Relaxed structures: KLaZr2O6

In KLaZr2O6, every Zr atom was replaced by Ti or Hf. Each began in the structure of KLaZr2O6, and the atoms and the lattice relaxed within its symmetry.

KLaTi2O6 (Pmm2), held on the lattice of KLaZr2O6, relaxed in PBE (VASP):
{"group": "Pmm2", "cell": {"a": 4.138, "b": 8.372, "c": 4.194}, "sites": [["K", "1c", 0.5, 0, 0.4043], ["La", "1d", 0.5, 0.5, 0.312], ["O", "1a", 0, 0, 0.9223], ["O", "1b", 0, 0.5, 0.9967], ["O", "2g", 0, 0.2675, 0.4738], ["O", "2h", 0.5, 0.2685, 0.9576], ["Ti", "2g", 0, 0.2389, 0.891]]}
